Relaxed structures: LaBr2

Sheets with different numbers of (0001) layers were taken from layered LaBr2, stacked as in the bulk. Each sheet stands free in vacuum, and its atoms and in-plane lattice relaxed.

LaBr2 (P63/mmc), relaxed in LDA (CP2K):
{"group": "P6_3/mmc", "cell": {"a": 4.027, "c": 13.371}, "sites": [["Br", "4f", "1/3", "2/3", 0.1083], ["La", "2b", 0, 0, 0.25]]}

A sheet of LaBr2 (P63/mmc), 1 layer, relaxed in LDA (CP2K):
3
Lattice="4.0186 0 0 -2.0093 3.4802 0 0 0 16.8273" pbc="T T F"
Br 0 2.32 6.515
La 0 0 8.414
Br 0 2.32 10.313

A sheet of LaBr2 (P63/mmc), 2 layers, relaxed in LDA (CP2K):
6
Lattice="4.0227 0 0 -2.0113 3.4838 0 0 0 23.6675" pbc="T T F"
Br 0 2.323 6.591
La 0 0 8.489
Br 0 2.323 10.385
Br 2.011 1.161 13.282
La 0 0 15.178
Br 2.011 1.161 17.077

A sheet of LaBr2 (P63/mmc), 3 layers, relaxed in PBE+D3(BJ) (VASP):
9
Lattice="4.0723 0 0 -2.0362 3.5267 0 0 0 30.5078" pbc="T T F"
Br 0 2.351 6.446
La 0 0 8.372
Br 0 2.351 10.288
Br 2.036 1.176 13.337
La 0 0 15.254
Br 2.036 1.176 17.171
Br 0 2.351 20.219
La 0 0 22.135
Br 0 2.351 24.062

A sheet of LaBr2 (P63/mmc), 3 layers, relaxed in LDA (CP2K):
9
Lattice="4.024 0 0 -2.012 3.4848 0 0 0 30.5078" pbc="T T F"
Br 0 2.323 6.668
La 0 0 8.566
Br 0 2.323 10.461
Br 2.012 1.162 13.357
La 0 0 15.254
Br 2.012 1.162 17.151
Br 0 2.323 20.047
La 0 0 21.942
Br 0 2.323 23.84

A sheet of LaBr2 (P63/mmc), 4 layers, relaxed in LDA (CP2K):
12
Lattice="4.0247 0 0 -2.0123 3.4855 0 0 0 37.3481" pbc="T T F"
Br 0 2.324 6.744
La 0 0 8.642
Br 0 2.324 10.537
Br 2.012 1.162 13.433
La 0 0 15.329
Br 2.012 1.162 17.226
Br 0 2.324 20.122
La 0 0 22.019
Br 0 2.324 23.915
Br 2.012 1.162 26.812
La 0 0 28.706
Br 2.012 1.162 30.604
